Relaxed structures: KSrSb

In KSrSb, every K atom was replaced by Na, Rb or Cs. Each began in the structure of KSrSb, and the atoms and the lattice relaxed within its symmetry.

KSrSb (P63/mmc), relaxed in PBEsol (VASP):
{"group": "P6_3/mmc", "cell": {"a": 5.779, "c": 7.083}, "sites": [["K", "2a", 0, 0, 0], ["Sb", "2d", "1/3", "2/3", 0.75], ["Sr", "2c", "1/3", "2/3", 0.25]]}

KSrSb (P63/mmc), relaxed in PBEsol+D3 (GPAW):
{"group": "P6_3/mmc", "cell": {"a": 5.736, "c": 7.017}, "sites": [["K", "2a", 0, 0, 0], ["Sb", "2d", "1/3", "2/3", 0.75], ["Sr", "2c", "1/3", "2/3", 0.25]]}

KSrSb (P63/mmc), relaxed in SCAN+rVV10 (VASP):
{"group": "P6_3/mmc", "cell": {"a": 5.807, "c": 7.145}, "sites": [["K", "2a", 0, 0, 0], ["Sb", "2d", "1/3", "2/3", 0.75], ["Sr", "2c", "1/3", "2/3", 0.25]]}

KSrSb (P63/mmc), relaxed in HSE06 (VASP):
{"group": "P6_3/mmc", "cell": {"a": 5.839, "c": 7.199}, "sites": [["K", "2a", 0, 0, 0], ["Sb", "2d", "1/3", "2/3", 0.75], ["Sr", "2c", "1/3", "2/3", 0.25]]}

KSrSb (P63/mmc), relaxed in HSE12 (VASP):
{"group": "P6_3/mmc", "cell": {"a": 5.832, "c": 7.186}, "sites": [["K", "2a", 0, 0, 0], ["Sb", "2d", "1/3", "2/3", 0.75], ["Sr", "2c", "1/3", "2/3", 0.25]]}

KSrSb (P63/mmc), relaxed in LDA (SIESTA):
{"group": "P6_3/mmc", "cell": {"a": 5.698, "c": 6.944}, "sites": [["K", "2a", 0, 0, 0], ["Sb", "2d", "1/3", "2/3", 0.75], ["Sr", "2c", "1/3", "2/3", 0.25]]}

NaSrSb (P63/mmc), relaxed in PBEsol+D3 (GPAW):
{"group": "P6_3/mmc", "cell": {"a": 5.585, "c": 6.78}, "sites": [["Na", "2a", 0, 0, 0], ["Sb", "2d", "1/3", "2/3", 0.75], ["Sr", "2c", "1/3", "2/3", 0.25]]}

NaSrSb (P63/mmc), relaxed in r2SCAN (VASP):
{"group": "P6_3/mmc", "cell": {"a": 5.65, "c": 6.931}, "sites": [["Na", "2a", 0, 0, 0], ["Sb", "2d", "1/3", "2/3", 0.75], ["Sr", "2c", "1/3", "2/3", 0.25]]}

NaSrSb (P63/mmc), relaxed in SCAN+rVV10 (VASP):
{"group": "P6_3/mmc", "cell": {"a": 5.623, "c": 6.862}, "sites": [["Na", "2a", 0, 0, 0], ["Sb", "2d", "1/3", "2/3", 0.75], ["Sr", "2c", "1/3", "2/3", 0.25]]}

NaSrSb (P63/mmc), relaxed in HSE12 (VASP):
{"group": "P6_3/mmc", "cell": {"a": 5.631, "c": 6.922}, "sites": [["Na", "2a", 0, 0, 0], ["Sb", "2d", "1/3", "2/3", 0.75], ["Sr", "2c", "1/3", "2/3", 0.25]]}

NaSrSb (P63/mmc), relaxed in LDA (SIESTA):
{"group": "P6_3/mmc", "cell": {"a": 5.543, "c": 6.718}, "sites": [["Na", "2a", 0, 0, 0], ["Sb", "2d", "1/3", "2/3", 0.75], ["Sr", "2c", "1/3", "2/3", 0.25]]}

RbSrSb (P63/mmc), relaxed in PBEsol+D3 (GPAW):
{"group": "P6_3/mmc", "cell": {"a": 5.825, "c": 7.091}, "sites": [["Rb", "2a", 0, 0, 0], ["Sb", "2d", "1/3", "2/3", 0.75], ["Sr", "2c", "1/3", "2/3", 0.25]]}

RbSrSb (P63/mmc), relaxed in r2SCAN (VASP):
{"group": "P6_3/mmc", "cell": {"a": 5.94, "c": 7.3}, "sites": [["Rb", "2a", 0, 0, 0], ["Sb", "2d", "1/3", "2/3", 0.75], ["Sr", "2c", "1/3", "2/3", 0.25]]}

RbSrSb (P63/mmc), relaxed in SCAN+rVV10 (VASP):
{"group": "P6_3/mmc", "cell": {"a": 5.912, "c": 7.234}, "sites": [["Rb", "2a", 0, 0, 0], ["Sb", "2d", "1/3", "2/3", 0.75], ["Sr", "2c", "1/3", "2/3", 0.25]]}

RbSrSb (P63/mmc), relaxed in HSE06 (VASP):
{"group": "P6_3/mmc", "cell": {"a": 5.937, "c": 7.315}, "sites": [["Rb", "2a", 0, 0, 0], ["Sb", "2d", "1/3", "2/3", 0.75], ["Sr", "2c", "1/3", "2/3", 0.25]]}

RbSrSb (P63/mmc), relaxed in HSE12 (VASP):
{"group": "P6_3/mmc", "cell": {"a": 5.929, "c": 7.298}, "sites": [["Rb", "2a", 0, 0, 0], ["Sb", "2d", "1/3", "2/3", 0.75], ["Sr", "2c", "1/3", "2/3", 0.25]]}

RbSrSb (P63/mmc), relaxed in LDA (SIESTA):
{"group": "P6_3/mmc", "cell": {"a": 5.796, "c": 7.036}, "sites": [["Rb", "2a", 0, 0, 0], ["Sb", "2d", "1/3", "2/3", 0.75], ["Sr", "2c", "1/3", "2/3", 0.25]]}

CsSrSb (P63/mmc), unstable to distortion according to a learned potential, relaxed in PBEsol+D3 (GPAW):
{"group": "P6_3/mmc", "cell": {"a": 5.939, "c": 7.162}, "sites": [["Cs", "2a", 0, 0, 0], ["Sb", "2d", "1/3", "2/3", 0.75], ["Sr", "2c", "1/3", "2/3", 0.25]]}

CsSrSb (P63/mmc), unstable to distortion according to a learned potential, relaxed in r2SCAN (VASP):
{"group": "P6_3/mmc", "cell": {"a": 6.074, "c": 7.426}, "sites": [["Cs", "2a", 0, 0, 0], ["Sb", "2d", "1/3", "2/3", 0.75], ["Sr", "2c", "1/3", "2/3", 0.25]]}

CsSrSb (P63/mmc), unstable to distortion according to a learned potential, relaxed in SCAN+rVV10 (VASP):
{"group": "P6_3/mmc", "cell": {"a": 6.042, "c": 7.357}, "sites": [["Cs", "2a", 0, 0, 0], ["Sb", "2d", "1/3", "2/3", 0.75], ["Sr", "2c", "1/3", "2/3", 0.25]]}

CsSrSb (P63/mmc), unstable to distortion according to a learned potential, relaxed in HSE06 (VASP):
{"group": "P6_3/mmc", "cell": {"a": 6.059, "c": 7.445}, "sites": [["Cs", "2a", 0, 0, 0], ["Sb", "2d", "1/3", "2/3", 0.75], ["Sr", "2c", "1/3", "2/3", 0.25]]}

CsSrSb (P63/mmc), unstable to distortion according to a learned potential, relaxed in HSE12 (VASP):
{"group": "P6_3/mmc", "cell": {"a": 6.052, "c": 7.425}, "sites": [["Cs", "2a", 0, 0, 0], ["Sb", "2d", "1/3", "2/3", 0.75], ["Sr", "2c", "1/3", "2/3", 0.25]]}

CsSrSb (P63/mmc), unstable to distortion according to a learned potential, relaxed in LDA (SIESTA):
{"group": "P6_3/mmc", "cell": {"a": 5.91, "c": 7.121}, "sites": [["Cs", "2a", 0, 0, 0], ["Sb", "2d", "1/3", "2/3", 0.75], ["Sr", "2c", "1/3", "2/3", 0.25]]}

RbSrSb (P63/mmc), held on the lattice of KSrSb, relaxed in PBEsol (VASP):
{"group": "P6_3/mmc", "cell": {"a": 5.779, "c": 7.083}, "sites": [["Rb", "2a", 0, 0, 0], ["Sb", "2d", "1/3", "2/3", 0.75], ["Sr", "2c", "1/3", "2/3", 0.25]]}

RbSrSb (P63/mmc), held on the lattice of KSrSb, relaxed in PBEsol+D3 (GPAW):
{"group": "P6_3/mmc", "cell": {"a": 5.736, "c": 7.017}, "sites": [["Rb", "2a", 0, 0, 0], ["Sb", "2d", "1/3", "2/3", 0.75], ["Sr", "2c", "1/3", "2/3", 0.25]]}

RbSrSb (P63/mmc), held on the lattice of KSrSb, relaxed in r2SCAN (VASP):
{"group": "P6_3/mmc", "cell": {"a": 5.836, "c": 7.198}, "sites": [["Rb", "2a", 0, 0, 0], ["Sb", "2d", "1/3", "2/3", 0.75], ["Sr", "2c", "1/3", "2/3", 0.25]]}

RbSrSb (P63/mmc), held on the lattice of KSrSb, relaxed in SCAN+rVV10 (VASP):
{"group": "P6_3/mmc", "cell": {"a": 5.807, "c": 7.145}, "sites": [["Rb", "2a", 0, 0, 0], ["Sb", "2d", "1/3", "2/3", 0.75], ["Sr", "2c", "1/3", "2/3", 0.25]]}

RbSrSb (P63/mmc), held on the lattice of KSrSb, relaxed in HSE06 (VASP):
{"group": "P6_3/mmc", "cell": {"a": 5.84, "c": 7.197}, "sites": [["Rb", "2a", 0, 0, 0], ["Sb", "2d", "1/3", "2/3", 0.75], ["Sr", "2c", "1/3", "2/3", 0.25]]}

RbSrSb (P63/mmc), held on the lattice of KSrSb, relaxed in HSE12 (VASP):
{"group": "P6_3/mmc", "cell": {"a": 5.833, "c": 7.182}, "sites": [["Rb", "2a", 0, 0, 0], ["Sb", "2d", "1/3", "2/3", 0.75], ["Sr", "2c", "1/3", "2/3", 0.25]]}

RbSrSb (P63/mmc), held on the lattice of KSrSb, relaxed in LDA (SIESTA):
{"group": "P6_3/mmc", "cell": {"a": 5.699, "c": 6.943}, "sites": [["Rb", "2a", 0, 0, 0], ["Sb", "2d", "1/3", "2/3", 0.75], ["Sr", "2c", "1/3", "2/3", 0.25]]}
